Crystal record: Sc3PtNi2 (P4/mmm)

Sc3PtNi2 was modelled from Sc3PdNi2 (P4/mmm) by replacing Pd by Pt.

The DFT code relaxed the cell in r2SCAN, with the DFT code's soft PAW datasets, plane waves to 500 eV, Gaussian smearing of 0.1 eV. A copy was also relaxed with the hybrid HSE06.

Computing times, on virtual CPUs of a shared AMD EPYC server
Method | k-points | One run
r2SCAN | 12×12×4 | 32 s on 1 CPU
r2SCAN+rVV10 | 12×12×4 | 67 s on 1 CPU
HSE06 | 10×10×3 | 38 s on 4 CPUs
PBEsol+DMFT (w2dynamics) | 14×14×6 | not given
One run is the wall time to compute the 6-atom cell from scratch, at fixed geometry with those k-points, plus any analysis of its bands, orbitals and charges, which differs between methods. DMFT's k-points and times are for primitive cells, which can have fewer atoms, and one run covers its bands and all the iterations of its loop.

The properties listed below are for a state with no moment on Ni. The plasma energy is the unscreened one, from the bands' slopes on the Fermi surface, which was sampled on a fine grid of its own, and not on the k-mesh. It is not the plasmon's energy, which is shifted by transitions between bands. Among metals that have been measured, Drude fits to optical data mostly come within 10% of such values for simple and noble metals. They are up to about 40% lower for transition metals and their compounds, and lower still for strongly correlated ones. The mean over directions is a root mean square. Spin-orbit coupling can matter with Pt: in tests on metals with 5d elements, it lowered the plasma energy by 5% typically and 17% at most. The resistivity is only the part that phonons cause in a perfect, ordered crystal, by the Boltzmann equation with harmonic phonons and no thermal expansion. In tests, half of 74 compounds measured 1.1 to 2 times r2SCAN's value, or 1.2 to 2.1 times PBEsol's, in part from their defects. A quarter measured more, carbides often several times as much, and a few about a third less than was computed. Spin-orbit coupling is left out, and can matter with Pt: in tests with Ta, W, Re, Ir and Pt, leaving it out put the resistivity 4 to 36% low. The mean over directions is the inverse of the mean conductivity, and is near a polycrystal's value. HSE06 tends to make a metal's bands too wide and its moments too large, so a GGA is often nearer to measurement.

Property | Method and value
Formation energy (eV/atom) | r2SCAN gives −0.764, HSE06 gives −0.798
Volume per atom (Å³) | r2SCAN gives 16.32, HSE06 gives 16.40
Resistivity from phonons at 300 K (mean over directions), in μΩ cm | r2SCAN gives 10.6
Drude plasma energy (mean over directions), in eV | r2SCAN gives 6.51

It has no band gap in r2SCAN, and the states at the Fermi level are mainly Sc d and Ni d. It has none in HSE06 either. Dynamical mean-field theory (PBEsol+DMFT in w2dynamics; U = 8.5 eV and J = 0.93 eV on Ni d) describes the paramagnet at 600 K. Such results depend on U and J. The paramagnet is a Fermi liquid. It has a mass enhancement of 1.1 and no large unscreened d moment.

At 0 K, r2SCAN finds no imaginary vibration in a supercell of 192 atoms.

The crystal is tetragonal (P4/mmm). Its primitive cell in POSCAR format:
Sc3PtNi2
1.0
3.193 0 0
0 3.193 0
0 0 9.6037
Sc Ni Pt
3 2 1
Direct
0 0 0
0 0 0.3238
0 0 0.6762
0.5 0.5 0.1639
0.5 0.5 0.8361
0.5 0.5 0.5